KBaMo6Se6 (P-6)

KBaMo6Se6 was derived from BaMo3Te3 (P63/m) by replacing 50% of the Ba by K in an ordered pattern, then replacing Te by Se.

Method
The geometry is from r2SCAN (our DFT code, 500 eV cutoff) under symmetry constraints. Values from the hybrid HSE06 (our DFT code), PBEsol (our DFT code) and the machine-learned potential PET-OMAD-S follow a separate relaxation.

Computing times, on virtual CPUs of a shared AMD EPYC server
Method | k-points | One run
r2SCAN (our DFT code) | 4×4×7 | 1.7 min on 1 CPU
r2SCAN (VASP) | 4×4×7 | not given
PBEsol (our DFT code) | 4×4×7 | 51 s on 1 CPU
r2SCAN+SOC (our DFT code) | 4×4×7 | 2.1 min on 2 CPUs
HSE06 (our DFT code) | 4×4×7 | 2 min on 8 CPUs
PET-OMAD-S | n/a | under 1 s on 1 CPU
One run is the wall time to compute the 14-atom cell from scratch, at fixed geometry with those k-points, plus any analysis of its bands, orbitals and charges, which differs between methods.

HSE06 tends to make a metal's bands too wide and its moments too large, so a GGA is often nearer to measurement. The density of states is a broadened average over interpolated bands, and can be 20% or more from the value at the Fermi level itself.

Structure
The crystal is hexagonal (P-6). Its primitive cell in fractional coordinates:
a, b, c = 9.076, 9.076, 4.494 Å; α, β, γ = 90°, 90°, 120°
Mo 0.0332 0.181 0.25
Mo 0.967 0.8187 0.75
Mo 0.8517 0.033 0.75
Mo 0.1477 0.9668 0.25
Mo 0.819 0.8523 0.25
Mo 0.1813 0.1483 0.75
Se 0.3687 0.2986 0.25
Se 0.6342 0.7002 0.75
Se 0.066 0.3658 0.75
Se 0.9299 0.6313 0.25
Se 0.7014 0.0701 0.25
Se 0.2998 0.934 0.75
K 0.3333 0.6667 0.25
Ba 0.6667 0.3333 0.75

Properties
Property | r2SCAN | HSE06 | PBEsol | PET-OMAD-S
Formation energy (eV/atom) | −0.916 | −0.889 | −0.797 | −0.803
Volume per atom (Å³) | 22.90 | 22.79 | 21.83 | 22.02
Bulk modulus (GPa) | n/a | n/a | n/a | 44
Density of states within 0.4 eV of E_F (states/eV per atom) | 0.27 | 0.20 | 0.34 | n/a
Highest phonon at Γ (cm⁻¹) | n/a | n/a | 290 | 275

It has no band gap in r2SCAN, and the states at the Fermi level are mainly Mo d. It has none in HSE06 either.

Stability
At 0 K, PBEsol finds no imaginary vibration at the zone centre.